Crystal record: Ta8NbWC10 (P2/m)

This crystal was built from Ta4MoC5 (R-3m; itself made from TaC by substitution) by replacing Mo by Nb, then replacing 50% of the Nb by W in an ordered pattern.

How was it computed?
The geometry is from r2SCAN (VASP, 520 eV cutoff) under symmetry constraints. Values from the machine-learned potential PET-OMat-S follow a separate relaxation.

Computing times, on virtual CPUs of a shared Intel Xeon server
Method | k-points | One run
r2SCAN (VASP) | 10×6×3 | not given
r2SCAN (GPAW) | 10×6×3 | 8.6 min on 8 CPUs
LAK (VASP) | 10×6×3 | not given
PET-OMat-S | n/a | under 1 s on 1 CPU
One run is the wall time to compute the 20-atom cell from scratch, at fixed geometry with those k-points, plus any analysis of its bands, orbitals and charges, which differs between methods.

The formation energy's elemental references include diamond-cubic C. The density of states is a broadened average over interpolated bands, and can be 20% or more from the value at the Fermi level itself.

Where are the atoms?
{"space_group": "P2/m (No. 10)", "abc_angstrom": [5.46, 3.151, 13.007], "angles": [90, 98.04, 90], "sites": [["C", "2n", 0.3036, 0.5, 0.4013], ["C", "2m", 0.2027, 0, 0.5999], ["C", "2m", 0.3998, 0, 0.201], ["C", "2n", 0.0993, 0.5, 0.799], ["C", "1a", 0, 0, 0], ["C", "1e", 0.5, 0.5, 0], ["W", "1g", 0.5, 0, 0.5], ["Nb", "1f", 0, 0.5, 0.5], ["Ta", "2n", 0.5997, 0.5, 0.3017], ["Ta", "2m", 0.0996, 0, 0.3007], ["Ta", "2n", 0.2004, 0.5, 0.0996], ["Ta", "2m", 0.7002, 0, 0.1005]]}

What is known of its stability?
At 0 K, PET-OMat-S finds it unstable, with imaginary vibration at the zone centre (down to 94i cm⁻¹).

What does the calculation predict?
Property | r2SCAN | PET-OMat-S
Formation energy (eV/atom) | −0.625 | −0.538
Volume per atom (Å³) | 11.08 | 11.17
Bulk modulus (GPa) | n/a | 323
Density of states within 0.4 eV of E_F (states/eV per atom) | 0.33 | n/a

It has no band gap in r2SCAN.